Crystal record: RbAlSi (P63/mmc)

RbAlSi was modelled from KAlSi (P63/mmc) by replacing K by Rb.

How was it computed?
r2SCAN: meta-GGA DFT (VASP), gave the structure
HSE06: hybrid DFT (Quantum ESPRESSO), at the r2SCAN geometry

Computing times, on virtual CPUs of a shared Intel Xeon server
Method | k-points | One run
r2SCAN (VASP) | 7×7×3 | not given
rSCAN (Quantum ESPRESSO) | 7×7×3 | 4.6 min on 2 CPUs
rMGGAC (VASP) | 7×7×3 | not given
M05-2X (VASP) | 4×4×1 | not given
HSE06 (Quantum ESPRESSO) | 4×4×1 | 4.8 min on 2 CPUs
One run is the wall time to compute the 6-atom cell from scratch, at fixed geometry with those k-points, plus any analysis of its bands, orbitals and charges, which differs between methods.

A mobility here is the drift mobility that phonons alone allow, with no impurities, defects or alloy disorder; a Hall mobility can be 0.6 to 2 times that. It is from the Boltzmann equation at the r2SCAN geometry, with bands fitted to a separate HSE06 run and spin–orbit coupling added. The phonons and couplings are PBEsol's, as the program for them takes no meta-GGA. The phonons are adjusted to match the speeds of sound and zone-centre vibrations of r2SCAN (VASP), and PBEsol's permittivity is lowered by a rule tuned to measured ones. In tests with r2SCAN the mobility was 0.7 to 1.2 times the highest measured one for the purest crystals (Si, Ge, GaAs and InP). Across 33 crystals this ratio was typically 1.3, as it was with PBEsol, and between 0.8 and 5 in four cases out of five. A change of under about 10% can be numerical. For holes, two kinds of valley lie so close in energy that HSE06's usual error could change the mobility greatly.

Where are the atoms?
The crystal is hexagonal, P63/mmc (No. 194), with a = 4.247 Å, c = 11.668 Å. Its sites are Al 2c (1/3, 2/3, 1/4); Si 2d (2/3, 1/3, 1/4); Rb 2a (0, 0, 0).

What does the calculation predict?
Property | r2SCAN | HSE06
Band gap (eV) | 0.48 | 0.77
Formation energy (eV/atom) | −0.078 | n/a
Volume per atom (Å³) | 30.38 | n/a
Electron mobility at 300 K (mean over directions), in cm²/(V s) | 317 | n/a

In r2SCAN the gap is indirect; the valence edge is mainly Si p and Al p; the conduction edge is mainly Al p and Rb d. M05-2X typically makes a semiconductor's gap 2.1 eV too wide. The hybrid M05-2X in the program VASP disagrees on the band gap, giving 2.40 eV. LDA in the program GPAW disagrees on the band gap, giving 0.19 eV.

What is known of its stability?
At 0 K, r2SCAN finds no imaginary vibration at the zone centre.